Hf2CoAl3 (Cmmm)

This crystal was modelled from Ti2CoAl3 (Cmmm; itself made from TiAl2 by substitution) by replacing Ti by Hf.

We optimised the atoms and lattice with plane-wave PBEsol in VASP, keeping the symmetry. For comparison we relaxed it with the machine-learned potential MACE-MPA-0, LDA (GPAW) and SOGGA11 (VASP).

Computing times, on virtual CPUs of a shared Intel Xeon server
Method | k-points | One run
PBEsol (VASP) | 10×10×9 | not given
LDA (GPAW) | 10×10×9 | 84 s on 8 CPUs
SOGGA11 (VASP) | 10×10×9 | not given
r2SCAN (VASP) | 10×10×9 | not given
MACE-MPA-0 | n/a | under 1 s on 1 CPU
PBEsol+DMFT (w2dynamics) | 10×8×10 | not given
One run is the wall time to compute the 6-atom cell from scratch, at fixed geometry with those k-points, plus any analysis of its bands, orbitals and charges, which differs between methods. DMFT's k-points and times are for primitive cells, which can have fewer atoms, and one run covers its bands and all the iterations of its loop.

The properties listed below are for a state with no moment on Co. Bulk Hf2CoAl3 was computed without spin, since parallel spins gain little or nothing in it. At its relaxed geometry under PBEsol, an antiparallel start keeps its moments and ends about 10 meV per magnetic atom lower, which may be the k-mesh's error, so whether it is magnetic is left open. SOGGA11 is a GGA of the Minnesota family, which keeps the gradient expansion to second order and was otherwise fitted to molecules. The density of states is a broadened average over interpolated bands, and can be 20% or more from the value at the Fermi level itself.

The crystal is orthorhombic (Cmmm). Its primitive cell in fractional coordinates:
a, b, c = 6.339, 6.339, 4.206 Å; α, β, γ = 90°, 90°, 144.96°
Al 0 0 0.5
Al 0.663 0.337 0.5
Al 0.337 0.663 0.5
Hf 0.8471 0.1529 0
Hf 0.1529 0.8471 0
Co 0.5 0.5 0

At 0 K, MACE-MPA-0 finds no imaginary vibration in a supercell of 48 atoms.

Formation energy (eV/atom): PBEsol gives −0.341, MACE-MPA-0 gives −0.321, LDA gives −0.361, SOGGA11 gives −0.345
Volume per atom (Å³): PBEsol gives 16.17, MACE-MPA-0 gives 16.65, LDA gives 15.77, SOGGA11 gives 17.23
Bulk modulus (GPa): MACE-MPA-0 gives 125
Density of states at E_F (states/eV per atom): PBEsol gives 0.74, LDA gives 0.74, SOGGA11 gives 0.84

It has no band gap in PBEsol, and the states at the Fermi level are mainly Co d and Hf d. Dynamical mean-field theory (PBEsol+DMFT in w2dynamics; U = 7.3 eV and J = 0.88 eV on Co d) describes the paramagnet at 600 K. Such results depend on U and J. The paramagnet is a Fermi liquid. It has a mass enhancement of 1.4 and no large unscreened d moment.